Computed properties of In2SSe2 (R3m)

In2SSe2 was derived from Sb2SSe2 (R3m) by replacing Sb by In.

Our DFT code relaxed the cell in r2SCAN+D3(BJ), with our DFT code's soft PAW datasets, plane waves to 500 eV, Gaussian smearing of 0.1 eV. That geometry also served for G0W0@r2SCAN (VASP). A copy was also relaxed with rVV10 (our DFT code).

Computing times, on virtual CPUs of a shared AMD EPYC server
Method | k-points | One run
r2SCAN+D3(BJ) (our DFT code) | 11×11×11 | 2.5 min on 1 CPU
r2SCAN+D3(BJ) (VASP) | 11×11×11 | not given
rVV10 (our DFT code) | 11×11×11 | 2.2 min on 1 CPU
r2SCAN+rVV10 (VASP) | 11×11×11 | not given
r2SCAN-L (VASP) | 11×11×11 | not given
HSE12s (VASP) | 6×6×6 | not given
HSE06+D3(BJ) (VASP) | 6×6×6 | not given
G0W0@r2SCAN (VASP) | 5×5×5 | not given
evGW@r2SCAN (VASP) | 4×4×4 | not given
RPA@r2SCAN (VASP) | n/a | not given
One run is the wall time to compute the 5-atom cell from scratch, at fixed geometry with those k-points, plus any analysis of its bands, orbitals and charges, which differs between methods. The RPA's time for a cell covers about twenty starts of its program, on the primitive cell and several k-meshes, which count as one run.

A machine-learned potential finds that this structure, once disturbed, distorts and gains at least 6 meV per atom. The G0W0@r2SCAN k-mesh misses a band edge, which was reached by a step of 0.39 eV along the r2SCAN+D3(BJ) bands. The formation energy's elemental references include the S8 molecule.

The crystal is trigonal (R3m). Its primitive cell in POSCAR format:
In2SSe2
1.0
1.9518 3.3807 0
-1.9518 3.3807 0
0 -2.2538 9.2304
S Se In
1 2 2
Direct
0.1726 0.1726 0.5179
0.6132 0.6132 0.8397
0.3962 0.3962 0.1887
0.9954 0.9954 0.9861
0.7969 0.7969 0.3908

The RPA's numerical error is about 5 meV per atom in a crystal with a clear gap and 15 in one without, or at times three times that, so it doesn't resolve smaller differences. In RPA@r2SCAN (VASP), at the r2SCAN+D3(BJ) geometry, this crystal's formation energy from the elements is −0.670 eV/atom.

Property | Method and value
Band gap (eV) | r2SCAN+D3(BJ) gives 0.50, G0W0@r2SCAN gives 0.86, rVV10 gives 0.00
Formation energy (eV/atom) | r2SCAN+D3(BJ) gives −0.710, rVV10 gives −0.513
Volume per atom (Å³) | r2SCAN+D3(BJ) gives 24.36, rVV10 gives 25.25
Harmonic-mean electron mass (m_e) | r2SCAN+D3(BJ) gives 0.232
Harmonic-mean hole mass (m_e) | r2SCAN+D3(BJ) gives 0.71

In r2SCAN+D3(BJ) the gap is indirect; the valence edge is mainly Se p and S p. evGW@r2SCAN tends to overestimate gaps. The self-consistent evGW@r2SCAN in the program VASP gives a band gap of 0.87 eV.